Relaxed structures: CsNa2Bi

A uniaxial stress strained CsNa2Bi along [010]. Positive strain is tensile. Indices refer to the conventional cell of the ordered crystal (Pmmn). The atoms and the rest of the lattice relaxed, so that the only stress is the imposed one.

CsNa2Bi (Pmmn), relaxed in HSE06 (our DFT code):
{"group": "Pmmn", "origin": 2, "cell": {"a": 5.512, "b": 7.661, "c": 7.837}, "sites": [["Bi", "2b", 0.25, 0.75, 0.6982], ["Cs", "2a", 0.25, 0.25, 0.9145], ["Na", "4e", 0.25, 0.0379, 0.3966]]}

CsNa2Bi (Pmmn), relaxed in rVV10 (VASP):
{"group": "Pmmn", "origin": 2, "cell": {"a": 5.497, "b": 7.674, "c": 7.75}, "sites": [["Bi", "2b", 0.25, 0.75, 0.7028], ["Cs", "2a", 0.25, 0.25, 0.9099], ["Na", "4e", 0.25, 0.0335, 0.3916]]}

CsNa2Bi (Pmmn), relaxed in HSE12s (VASP):
{"group": "Pmmn", "origin": 2, "cell": {"a": 5.493, "b": 7.615, "c": 7.794}, "sites": [["Bi", "2b", 0.25, 0.75, 0.6994], ["Cs", "2a", 0.25, 0.25, 0.9143], ["Na", "4e", 0.25, 0.0369, 0.3951]]}

CsNa2Bi (Pmmn), -0.5% uniaxial strain along [010], relaxed in HSE06 (our DFT code):
{"group": "Pmmn", "origin": 2, "cell": {"a": 5.513, "b": 7.616, "c": 7.882}, "sites": [["Bi", "2b", 0.25, 0.75, 0.6989], ["Cs", "2a", 0.25, 0.25, 0.9164], ["Na", "4e", 0.25, 0.0371, 0.3971]]}

CsNa2Bi (Pmmn), -0.5% uniaxial strain along [010], relaxed in PBEsol (our DFT code):
{"group": "Pmmn", "origin": 2, "cell": {"a": 5.479, "b": 7.49, "c": 7.78}, "sites": [["Bi", "2b", 0.25, 0.75, 0.7054], ["Cs", "2a", 0.25, 0.25, 0.9165], ["Na", "4e", 0.25, 0.0329, 0.3932]]}

CsNa2Bi (Pmmn), -0.5% uniaxial strain along [010], relaxed in r2SCAN (our DFT code):
{"group": "Pmmn", "origin": 2, "cell": {"a": 5.504, "b": 7.687, "c": 7.788}, "sites": [["Bi", "2b", 0.25, 0.75, 0.696], ["Cs", "2a", 0.25, 0.25, 0.9125], ["Na", "4e", 0.25, 0.0384, 0.3953]]}

CsNa2Bi (Pmmn), -0.5% uniaxial strain along [010], relaxed in HSE12s (VASP):
{"group": "Pmmn", "origin": 2, "cell": {"a": 5.49, "b": 7.572, "c": 7.829}, "sites": [["Bi", "2b", 0.25, 0.75, 0.7001], ["Cs", "2a", 0.25, 0.25, 0.916], ["Na", "4e", 0.25, 0.0362, 0.3958]]}

CsNa2Bi (Pmmn), -1% uniaxial strain along [010], relaxed in HSE06 (our DFT code):
{"group": "Pmmn", "origin": 2, "cell": {"a": 5.514, "b": 7.577, "c": 7.918}, "sites": [["Bi", "2b", 0.25, 0.75, 0.6996], ["Cs", "2a", 0.25, 0.25, 0.9179], ["Na", "4e", 0.25, 0.0364, 0.3975]]}

CsNa2Bi (Pmmn), -1% uniaxial strain along [010], relaxed in PBEsol (our DFT code):
{"group": "Pmmn", "origin": 2, "cell": {"a": 5.479, "b": 7.453, "c": 7.818}, "sites": [["Bi", "2b", 0.25, 0.75, 0.7058], ["Cs", "2a", 0.25, 0.25, 0.9182], ["Na", "4e", 0.25, 0.0322, 0.3937]]}

CsNa2Bi (Pmmn), -1% uniaxial strain along [010], relaxed in r2SCAN (our DFT code):
{"group": "Pmmn", "origin": 2, "cell": {"a": 5.506, "b": 7.649, "c": 7.825}, "sites": [["Bi", "2b", 0.25, 0.75, 0.6967], ["Cs", "2a", 0.25, 0.25, 0.9141], ["Na", "4e", 0.25, 0.0377, 0.3957]]}

CsNa2Bi (Pmmn), -1% uniaxial strain along [010], relaxed in HSE12s (VASP):
{"group": "Pmmn", "origin": 2, "cell": {"a": 5.497, "b": 7.534, "c": 7.863}, "sites": [["Bi", "2b", 0.25, 0.75, 0.7007], ["Cs", "2a", 0.25, 0.25, 0.9175], ["Na", "4e", 0.25, 0.0356, 0.3961]]}

CsNa2Bi (Pmmn), -1.5% uniaxial strain along [010], relaxed in HSE06 (our DFT code):
{"group": "Pmmn", "origin": 2, "cell": {"a": 5.515, "b": 7.539, "c": 7.954}, "sites": [["Bi", "2b", 0.25, 0.75, 0.7002], ["Cs", "2a", 0.25, 0.25, 0.9194], ["Na", "4e", 0.25, 0.0357, 0.3978]]}

CsNa2Bi (Pmmn), -1.5% uniaxial strain along [010], relaxed in PBEsol (our DFT code):
{"group": "Pmmn", "origin": 2, "cell": {"a": 5.48, "b": 7.415, "c": 7.857}, "sites": [["Bi", "2b", 0.25, 0.75, 0.7063], ["Cs", "2a", 0.25, 0.25, 0.9198], ["Na", "4e", 0.25, 0.0315, 0.3941]]}

CsNa2Bi (Pmmn), -1.5% uniaxial strain along [010], relaxed in r2SCAN (our DFT code):
{"group": "Pmmn", "origin": 2, "cell": {"a": 5.507, "b": 7.61, "c": 7.862}, "sites": [["Bi", "2b", 0.25, 0.75, 0.6974], ["Cs", "2a", 0.25, 0.25, 0.9157], ["Na", "4e", 0.25, 0.0371, 0.3961]]}

CsNa2Bi (Pmmn), -1.5% uniaxial strain along [010], relaxed in rVV10 (VASP):
{"group": "Pmmn", "origin": 2, "cell": {"a": 5.501, "b": 7.559, "c": 7.868}, "sites": [["Bi", "2b", 0.25, 0.75, 0.7043], ["Cs", "2a", 0.25, 0.25, 0.9149], ["Na", "4e", 0.25, 0.0317, 0.3931]]}

CsNa2Bi (Pmmn), -1.5% uniaxial strain along [010], relaxed in HSE12s (VASP):
{"group": "Pmmn", "origin": 2, "cell": {"a": 5.499, "b": 7.496, "c": 7.902}, "sites": [["Bi", "2b", 0.25, 0.75, 0.7013], ["Cs", "2a", 0.25, 0.25, 0.9191], ["Na", "4e", 0.25, 0.035, 0.3966]]}

CsNa2Bi (Pmmn), -1.5% uniaxial strain along [010], other dimensions held, relaxed in HSE06 (our DFT code):
{"group": "Pmmn", "origin": 2, "cell": {"a": 5.511, "b": 7.539, "c": 7.845}, "sites": [["Bi", "2b", 0.25, 0.75, 0.7006], ["Cs", "2a", 0.25, 0.25, 0.9163], ["Na", "4e", 0.25, 0.0358, 0.3962]]}

CsNa2Bi (Pmmn), -1.5% uniaxial strain along [010], other dimensions held, relaxed in PBEsol (our DFT code):
{"group": "Pmmn", "origin": 2, "cell": {"a": 5.478, "b": 7.415, "c": 7.744}, "sites": [["Bi", "2b", 0.25, 0.75, 0.7069], ["Cs", "2a", 0.25, 0.25, 0.9165], ["Na", "4e", 0.25, 0.0316, 0.3924]]}

CsNa2Bi (Pmmn), -1.5% uniaxial strain along [010], other dimensions held, relaxed in r2SCAN (our DFT code):
{"group": "Pmmn", "origin": 2, "cell": {"a": 5.502, "b": 7.61, "c": 7.75}, "sites": [["Bi", "2b", 0.25, 0.75, 0.6978], ["Cs", "2a", 0.25, 0.25, 0.9122], ["Na", "4e", 0.25, 0.0371, 0.3943]]}

CsNa2Bi (Pmmn), -1.5% uniaxial strain along [010], other dimensions held, relaxed in HSE12s (VASP):
{"group": "Pmmn", "origin": 2, "cell": {"a": 5.492, "b": 7.496, "c": 7.8}, "sites": [["Bi", "2b", 0.25, 0.75, 0.7016], ["Cs", "2a", 0.25, 0.25, 0.9161], ["Na", "4e", 0.25, 0.0352, 0.3951]]}
